Relaxed structures: Nb8Pd

In Nb8Pd, every Pd atom was replaced by Rh or Pt. Each began in the structure of Nb8Pd, and the atoms and the lattice relaxed within its symmetry.

Nb8Pd (Fmmm), relaxed in PBEsol (our DFT code):
{"group": "Fmmm", "cell": {"a": 4.589, "b": 9.819, "c": 13.714}, "sites": [["Nb", "8h", 0, 0.166, 0.5], ["Nb", "8i", 0, 0, 0.3363], ["Nb", "16m", 0, 0.166, 0.1665], ["Pd", "4a", 0, 0, 0]]}

Nb8Pd (Fmmm), relaxed in SCAN+rVV10 (VASP):
{"group": "Fmmm", "cell": {"a": 4.603, "b": 9.849, "c": 13.774}, "sites": [["Nb", "8h", 0, 0.166, 0.5], ["Nb", "8i", 0, 0, 0.3366], ["Nb", "16m", 0, 0.1657, 0.1663], ["Pd", "4a", 0, 0, 0]]}

Nb8Pd (Fmmm), relaxed in r2SCAN+SOC (our DFT code):
{"group": "Fmmm", "cell": {"a": 4.631, "b": 9.913, "c": 13.818}, "sites": [["Nb", "8h", 0, 0.166, 0.5], ["Nb", "8i", 0, 0, 0.3363], ["Nb", "16m", 0, 0.1659, 0.1665], ["Pd", "4a", 0, 0, 0]]}

Nb8Pd (Fmmm), relaxed in HSE06 (our DFT code):
{"group": "Fmmm", "cell": {"a": 4.614, "b": 9.883, "c": 13.744}, "sites": [["Nb", "8h", 0, 0.1661, 0.5], ["Nb", "8i", 0, 0, 0.3368], ["Nb", "16m", 0, 0.1657, 0.1668], ["Pd", "4a", 0, 0, 0]]}

Nb8Pd (Fmmm), relaxed in HISS (our DFT code):
{"group": "Fmmm", "cell": {"a": 4.617, "b": 9.909, "c": 13.695}, "sites": [["Nb", "8h", 0, 0.1655, 0.5], ["Nb", "8i", 0, 0, 0.3368], ["Nb", "16m", 0, 0.1653, 0.167], ["Pd", "4a", 0, 0, 0]]}

Nb8Rh (Fmmm), relaxed in PBEsol (our DFT code):
{"group": "Fmmm", "cell": {"a": 4.57, "b": 9.751, "c": 13.721}, "sites": [["Nb", "8h", 0, 0.165, 0.5], ["Nb", "8i", 0, 0, 0.3362], ["Nb", "16m", 0, 0.1652, 0.1654], ["Rh", "4a", 0, 0, 0]]}

Nb8Rh (Fmmm), relaxed in SCAN+rVV10 (VASP):
{"group": "Fmmm", "cell": {"a": 4.584, "b": 9.792, "c": 13.766}, "sites": [["Nb", "8h", 0, 0.1644, 0.5], ["Nb", "8i", 0, 0, 0.3363], ["Nb", "16m", 0, 0.1648, 0.1652], ["Rh", "4a", 0, 0, 0]]}

Nb8Rh (Fmmm), relaxed in r2SCAN+SOC (our DFT code):
{"group": "Fmmm", "cell": {"a": 4.615, "b": 9.847, "c": 13.808}, "sites": [["Nb", "8h", 0, 0.1645, 0.5], ["Nb", "8i", 0, 0, 0.336], ["Nb", "16m", 0, 0.1651, 0.1653], ["Rh", "4a", 0, 0, 0]]}

Nb8Rh (Fmmm), relaxed in HSE06 (our DFT code):
{"group": "Fmmm", "cell": {"a": 4.592, "b": 9.817, "c": 13.739}, "sites": [["Nb", "8h", 0, 0.1641, 0.5], ["Nb", "8i", 0, 0, 0.3364], ["Nb", "16m", 0, 0.1647, 0.1654], ["Rh", "4a", 0, 0, 0]]}

Nb8Rh (Fmmm), relaxed in HISS (our DFT code):
{"group": "Fmmm", "cell": {"a": 4.608, "b": 9.826, "c": 13.67}, "sites": [["Nb", "8h", 0, 0.163, 0.5], ["Nb", "8i", 0, 0, 0.336], ["Nb", "16m", 0, 0.1643, 0.1652], ["Rh", "4a", 0, 0, 0]]}

Nb8Pt (Fmmm), relaxed in PBEsol (our DFT code):
{"group": "Fmmm", "cell": {"a": 4.588, "b": 9.78, "c": 13.749}, "sites": [["Nb", "8h", 0, 0.1666, 0.5], ["Nb", "8i", 0, 0, 0.3366], ["Nb", "16m", 0, 0.1656, 0.1666], ["Pt", "4a", 0, 0, 0]]}

Nb8Pt (Fmmm), relaxed in SCAN+rVV10 (VASP):
{"group": "Fmmm", "cell": {"a": 4.593, "b": 9.799, "c": 13.797}, "sites": [["Nb", "8h", 0, 0.1662, 0.5], ["Nb", "8i", 0, 0, 0.337], ["Nb", "16m", 0, 0.165, 0.1662], ["Pt", "4a", 0, 0, 0]]}

Nb8Pt (Fmmm), relaxed in r2SCAN+SOC (our DFT code):
{"group": "Fmmm", "cell": {"a": 4.624, "b": 9.864, "c": 13.867}, "sites": [["Nb", "8h", 0, 0.1665, 0.5], ["Nb", "8i", 0, 0, 0.3369], ["Nb", "16m", 0, 0.1654, 0.1666], ["Pt", "4a", 0, 0, 0]]}

Nb8Pt (Fmmm), relaxed in HSE06 (our DFT code):
{"group": "Fmmm", "cell": {"a": 4.603, "b": 9.825, "c": 13.815}, "sites": [["Nb", "8h", 0, 0.1666, 0.5], ["Nb", "8i", 0, 0, 0.3374], ["Nb", "16m", 0, 0.1651, 0.1668], ["Pt", "4a", 0, 0, 0]]}

Nb8Pt (Fmmm), relaxed in HISS (our DFT code):
{"group": "Fmmm", "cell": {"a": 4.602, "b": 9.833, "c": 13.786}, "sites": [["Nb", "8h", 0, 0.1662, 0.5], ["Nb", "8i", 0, 0, 0.3376], ["Nb", "16m", 0, 0.1647, 0.1668], ["Pt", "4a", 0, 0, 0]]}
